Relaxed structures: AgInS2

In AgInS2, every In atom was replaced by B, Al or Ga. Each began in the structure of AgInS2, and the atoms and the lattice relaxed within its symmetry.

AgGaS2 (I-42d), held on the lattice of AgInS2, relaxed in r2SCAN (VASP):
{"group": "I-42d", "cell": {"a": 5.891, "c": 11.33}, "sites": [["Ag", "4a", 0, 0, 0], ["Ga", "4b", 0, 0, 0.5], ["S", "8d", 0.2042, 0.75, 0.625]]}

AgGaS2 (I-42d), held on the lattice of AgInS2, relaxed in HSE06 (VASP):
{"group": "I-42d", "cell": {"a": 5.91, "c": 11.361}, "sites": [["Ag", "4a", 0, 0, 0], ["Ga", "4b", 0, 0, 0.5], ["S", "8d", 0.2011, 0.75, 0.625]]}
